Relaxed structures: FeCo2PtNi4

In FeCo2PtNi4, every Co atom was replaced by Mn, Cu or Pd. Each began in the structure of FeCo2PtNi4, and the atoms and the lattice relaxed within its symmetry.

FePd2PtNi4 (P4mm), held on the lattice of FeCo2PtNi4, spin-polarized, relaxed in PBE (VASP):
{"group": "P4mm", "cell": {"a": 3.599, "c": 7.205}, "sites": [["Fe", "1a", 0, 0, 0.5186], ["Ni", "1b", 0.5, 0.5, 0.5155], ["Ni", "1b", 0.5, 0.5, 0.9828], ["Ni", "2c", 0, 0.5, 0.7386], ["Pd", "2c", 0, 0.5, 0.2617], ["Pt", "1a", 0, 0, 0.9824]]}
